Relaxed structures: MgMnCu2S4

In MgMnCu2S4, one Cu atom in 8 was replaced by Ag or In. All runs used one cell of 32 atoms, in which the atoms and the lattice relaxed.

MgMnCu2S4 (I-42m), spin-polarized, relaxed in PBEsol:
{"group": "I-42m", "cell": {"a": 5.317, "c": 10.423}, "sites": [["Cu", "4d", 0, 0.5, 0.25], ["Mg", "2a", 0, 0, 0], ["Mn", "2b", 0, 0, 0.5], ["S", "8i", 0.2293, 0.2293, 0.3678]]}

Ag substituting for Cu in MgMnCu2S4 (I-42m), 1 in 8, spin-polarized, relaxed in PBEsol:
{"group": "I-4", "cell": {"a": 7.566, "c": 20.931}, "sites": [["Ag", "2b", 0, 0, 0.5], ["Cu", "2a", 0, 0, 0], ["Cu", "2c", 0, 0.5, 0.25], ["Cu", "2d", 0, 0.5, 0.75], ["Cu", "4e", 0, 0, 0.2519], ["Cu", "4f", 0, 0.5, 0.5032], ["Mg", "8g", 0.2456, 0.2474, 0.1269], ["Mn", "8g", 0.2467, 0.2497, 0.8735], ["S", "8g", 0.0189, 0.7486, 0.6909], ["S", "8g", 0.0195, 0.2482, 0.9404], ["S", "8g", 0.0213, 0.2695, 0.4358], ["S", "8g", 0.0232, 0.7519, 0.193]]}

Ag substituting for Cu in MgMnCu2S4 (I-42m), 1 in 8, spin-polarized, relaxed in r2SCAN:
{"group": "I-4", "cell": {"a": 7.687, "c": 21.247}, "sites": [["Ag", "2b", 0, 0, 0.5], ["Cu", "2a", 0, 0, 0], ["Cu", "2c", 0, 0.5, 0.25], ["Cu", "2d", 0, 0.5, 0.75], ["Cu", "4e", 0, 0, 0.2525], ["Cu", "4f", 0, 0.5, 0.5019], ["Mg", "8g", 0.2456, 0.2471, 0.1269], ["Mn", "8g", 0.2466, 0.2487, 0.8735], ["S", "8g", 0.0112, 0.7481, 0.691], ["S", "8g", 0.0114, 0.249, 0.9409], ["S", "8g", 0.0129, 0.2693, 0.4357], ["S", "8g", 0.0144, 0.7527, 0.1937]]}

In substituting for Cu in MgMnCu2S4 (I-42m), 1 in 8, spin-polarized, relaxed in PBEsol:
{"group": "I-4", "cell": {"a": 7.603, "c": 21.093}, "sites": [["Cu", "2a", 0, 0, 0], ["Cu", "2c", 0, 0.5, 0.25], ["Cu", "2d", 0, 0.5, 0.75], ["Cu", "4e", 0, 0, 0.2524], ["Cu", "4f", 0, 0.5, 0.5044], ["In", "2b", 0, 0, 0.5], ["Mg", "8g", 0.2368, 0.7561, 0.8697], ["Mn", "8g", 0.2434, 0.2504, 0.873], ["S", "8g", 0.008, 0.2691, 0.435], ["S", "8g", 0.0171, 0.2478, 0.9408], ["S", "8g", 0.0176, 0.7482, 0.6914], ["S", "8g", 0.0233, 0.7522, 0.1943]]}

In substituting for Cu in MgMnCu2S4 (I-42m), 1 in 8, spin-polarized, relaxed in r2SCAN:
{"group": "I-4", "cell": {"a": 7.715, "c": 21.4}, "sites": [["Cu", "2a", 0, 0, 0], ["Cu", "2c", 0, 0.5, 0.25], ["Cu", "2d", 0, 0.5, 0.75], ["Cu", "4e", 0, 0, 0.2522], ["Cu", "4f", 0, 0.5, 0.5049], ["In", "2b", 0, 0, 0.5], ["Mg", "8g", 0.2402, 0.7554, 0.871], ["Mn", "8g", 0.2433, 0.2502, 0.8725], ["S", "8g", 0.004, 0.2659, 0.436], ["S", "8g", 0.0091, 0.7483, 0.6917], ["S", "8g", 0.0102, 0.248, 0.9407], ["S", "8g", 0.0137, 0.7521, 0.1944]]}
